Tetragonal TiSnN2H2 from first principles

This crystal was modelled from ZrNH (F-43m) by rearranging the H and N atoms into a pattern of space group P4/nmm, then replacing 50% of the Zr by Ti in an ordered pattern, then replacing Zr by Sn.

The geometry is from r2SCAN (VASP, 520 eV cutoff) under symmetry constraints. Single-point runs followed with the hybrid HSE06 (VASP) and RPA@r2SCAN (VASP). Values from PBEsol (VASP) follow a separate relaxation.

Computing times, on virtual CPUs of a shared Intel Xeon server
Method | k-points | One run
r2SCAN (VASP) | 10×10×7 | not given
r2SCAN (GPAW) | 10×10×7 | 3.3 min on 4 CPUs
PBEsol (VASP) | 10×10×7 | not given
TASK (VASP) | 10×10×7 | not given
HSE06 (VASP) | 10×10×6 | not given
RPA@r2SCAN (VASP) | n/a | not given
One run is the wall time to compute the 6-atom cell from scratch, at fixed geometry with those k-points, plus any analysis of its bands, orbitals and charges, which differs between methods. HSE06 (VASP) takes its exact exchange from every second k-point along each axis. The RPA's time for a cell covers about twenty starts of its program, on the primitive cell and several k-meshes, which count as one run.

A machine-learned potential finds that this structure, once disturbed, distorts and gains at least 243 meV per atom. The RPA's numerical error is about 5 meV per atom in a crystal with a clear gap and 15 in one without, or at times three times that, so it doesn't resolve smaller differences. HSE06 tends to make a metal's bands too wide and its moments too large, so a GGA is often nearer to measurement. The density of states is a broadened average over interpolated bands, and can be 20% or more from the value at the Fermi level itself.

Formation energy (eV/atom): r2SCAN gives 0.056, PBEsol gives 0.015, RPA@r2SCAN gives 0.224
Volume per atom (Å³): r2SCAN gives 10.65, PBEsol gives 10.46
Density of states at E_F (states/eV per atom): r2SCAN gives 0.22, HSE06 gives 0.11, PBEsol gives 0.27
Highest phonon at Γ (cm⁻¹): PBEsol gives 900

It has no band gap in r2SCAN. It has none in HSE06 either. LDA in the program GPAW disagrees on the formation energy, giving −0.116 eV/atom. The hybrid MN12-SX in the program VASP has no result, as it failed a test of convergence.

At 0 K, PBEsol finds it unstable, with imaginary vibration at the zone centre (down to 596i cm⁻¹). In r2SCAN it is unstable against its elements.

The crystal is tetragonal, P4mm (No. 99), with a = 3.592 Å, c = 4.955 Å. Its sites are H 2c (0, 1/2, 0.753); N 2c (0, 1/2, 0.229); Ti 1a (0, 0, 0.050); Sn 1b (1/2, 1/2, 0.484).